Crystal record: Fe3Pd3Ni2 (Pmmm)

The starting structure is a calculated one from the Alexandria database (agm005574179).

VASP relaxed the cell in PBEsol, with PBE PAW potentials (Fe, Ni, Pd), a 500 eV cutoff, Gaussian smearing of 0.1 eV. A copy was also relaxed with the machine-learned potential SevenNet-0.

Computing times, on virtual CPUs of a shared Intel Xeon server
Method | k-points | One run
PBEsol (VASP) | 11×11×5 | not given
TPSS (VASP) | 11×11×5 | not given
SevenNet-0 | n/a | under 1 s on 1 CPU
PBEsol+DMFT (w2dynamics) | 10×10×6 | 16 min on 16 CPUs
One run is the wall time to compute the 8-atom cell from scratch, at fixed geometry with those k-points, plus any analysis of its bands, orbitals and charges, which differs between methods. DMFT's k-points and times are for primitive cells, which can have fewer atoms, and one run covers its bands and all the iterations of its loop.

The anisotropy is the energy with the spins across an axis, as a mean over such directions, less that with them along it. Here that axis is the orthorhombic axis of 7.47 Å. It is the spin-orbit part alone, with no dipolar or shape energy, for a perfectly ordered crystal at 0 K, from the magnetic force theorem on a finer k-mesh than the one listed (in the first method, 18×17×9). In tests on 17 metals, PBEsol gave the measured sign for 16, but came within a factor of two for only 10. Bulk Fe3Pd3Ni2 was computed with parallel spins. At its relaxed geometry under PBEsol, one antiparallel start ends about 30 meV per magnetic atom higher, and no other order was tried.

data_Fe3Pd3Ni2
_symmetry_space_group_name_H-M 'Pmmm'
_symmetry_Int_Tables_number 47
_cell_length_a 3.608
_cell_length_b 3.707
_cell_length_c 7.468
_cell_angle_alpha 90
_cell_angle_beta 90
_cell_angle_gamma 90
loop_
_atom_site_label
_atom_site_fract_x
_atom_site_fract_y
_atom_site_fract_z
Fe1 0 0 0
Fe2 0 0 0.5
Fe3 0.5 0.5 0
Ni1 0 0.5 0.2399
Pd1 0.5 0.5 0.5
Pd2 0.5 0 0.2422

Property | PBEsol | SevenNet-0
Formation energy (eV/atom) | −0.034 | −0.005
Spin moment per atom (μB) | 1.38 | n/a
Volume per atom (Å³) | 12.49 | 13.01
Magnetocrystalline anisotropy (positive for an easy axis), in meV/atom | 0.028 | n/a

It has no band gap in PBEsol, and the states at the Fermi level are mainly Fe d, Ni d and Pd d. Dynamical mean-field theory (PBEsol+DMFT in w2dynamics; U = 6.6 eV and J = 0.82 eV on Fe d; U = 8.5 eV and J = 0.93 eV on Ni d; U = 5.1 eV and J = 0.7 eV on Pd d) describes the paramagnet at 600 K. Such results depend on U and J. The paramagnet is a bad metal, in which d electrons of Fe scatter too strongly to form quasiparticles, so it has no mass enhancement. It has unscreened d moments of up to 2.8 μB.

At 0 K, SevenNet-0 finds it unstable, with imaginary vibration at the zone centre (down to 29i cm⁻¹).